Relaxed structures: FePd3

In FePd3, one Pd atom in 24 was replaced by Mn, Zn or In. All runs used one cell of 32 atoms, in which the atoms and the lattice relaxed.

Mn substituting for Pd in FePd3 (Pm-3m), 1 in 24, spin-polarized, relaxed in r2SCAN:
{"group": "P4/mmm", "cell": {"a": 7.773, "c": 7.625}, "sites": [["Fe", "4j", 0.2575, 0.2575, 0], ["Fe", "4k", 0.2486, 0.2486, 0.5], ["Mn", "1a", 0, 0, 0], ["Pd", "1b", 0, 0, 0.5], ["Pd", "1c", 0.5, 0.5, 0], ["Pd", "1d", 0.5, 0.5, 0.5], ["Pd", "2e", 0, 0.5, 0.5], ["Pd", "2f", 0, 0.5, 0], ["Pd", "8s", 0, 0.2487, 0.2433], ["Pd", "8t", 0.2493, 0.5, 0.2516]]}

Mn substituting for Pd in FePd3 (Pm-3m), 1 in 24, spin-polarized, relaxed in PBEsol:
{"group": "P4/mmm", "cell": {"a": 7.671, "c": 7.605}, "sites": [["Fe", "4j", 0.2541, 0.2541, 0], ["Fe", "4k", 0.249, 0.249, 0.5], ["Mn", "1a", 0, 0, 0], ["Pd", "1b", 0, 0, 0.5], ["Pd", "1c", 0.5, 0.5, 0], ["Pd", "1d", 0.5, 0.5, 0.5], ["Pd", "2e", 0, 0.5, 0.5], ["Pd", "2f", 0, 0.5, 0], ["Pd", "8s", 0, 0.2486, 0.2443], ["Pd", "8t", 0.2493, 0.5, 0.2514]]}

Zn substituting for Pd in FePd3 (Pm-3m), 1 in 24, spin-polarized, relaxed in r2SCAN:
{"group": "P4/mmm", "cell": {"a": 7.77, "c": 7.602}, "sites": [["Fe", "4j", 0.2553, 0.2553, 0], ["Fe", "4k", 0.249, 0.249, 0.5], ["Pd", "1b", 0, 0, 0.5], ["Pd", "1c", 0.5, 0.5, 0], ["Pd", "1d", 0.5, 0.5, 0.5], ["Pd", "2e", 0, 0.5, 0.5], ["Pd", "2f", 0, 0.5, 0], ["Pd", "8s", 0, 0.2475, 0.2425], ["Pd", "8t", 0.2492, 0.5, 0.2511], ["Zn", "1a", 0, 0, 0]]}

Zn substituting for Pd in FePd3 (Pm-3m), 1 in 24, spin-polarized, relaxed in PBEsol:
{"group": "P4/mmm", "cell": {"a": 7.685, "c": 7.568}, "sites": [["Fe", "4j", 0.2546, 0.2546, 0], ["Fe", "4k", 0.2491, 0.2491, 0.5], ["Pd", "1b", 0, 0, 0.5], ["Pd", "1c", 0.5, 0.5, 0], ["Pd", "1d", 0.5, 0.5, 0.5], ["Pd", "2e", 0, 0.5, 0.5], ["Pd", "2f", 0, 0.5, 0], ["Pd", "8s", 0, 0.2479, 0.2437], ["Pd", "8t", 0.2492, 0.5, 0.251], ["Zn", "1a", 0, 0, 0]]}

In substituting for Pd in FePd3 (Pm-3m), 1 in 24, spin-polarized, relaxed in r2SCAN:
{"group": "P4/mmm", "cell": {"a": 7.81, "c": 7.631}, "sites": [["Fe", "4j", 0.2612, 0.2612, 0], ["Fe", "4k", 0.2492, 0.2492, 0.5], ["In", "1a", 0, 0, 0], ["Pd", "1b", 0, 0, 0.5], ["Pd", "1c", 0.5, 0.5, 0], ["Pd", "1d", 0.5, 0.5, 0.5], ["Pd", "2e", 0, 0.5, 0.5], ["Pd", "2f", 0, 0.5, 0], ["Pd", "8s", 0, 0.2513, 0.248], ["Pd", "8t", 0.2498, 0.5, 0.2516]]}

In substituting for Pd in FePd3 (Pm-3m), 1 in 24, spin-polarized, relaxed in PBEsol:
{"group": "P4/mmm", "cell": {"a": 7.715, "c": 7.612}, "sites": [["Fe", "4j", 0.2602, 0.2602, 0], ["Fe", "4k", 0.2494, 0.2494, 0.5], ["In", "1a", 0, 0, 0], ["Pd", "1b", 0, 0, 0.5], ["Pd", "1c", 0.5, 0.5, 0], ["Pd", "1d", 0.5, 0.5, 0.5], ["Pd", "2e", 0, 0.5, 0.5], ["Pd", "2f", 0, 0.5, 0], ["Pd", "8s", 0, 0.2517, 0.249], ["Pd", "8t", 0.2498, 0.5, 0.2516]]}
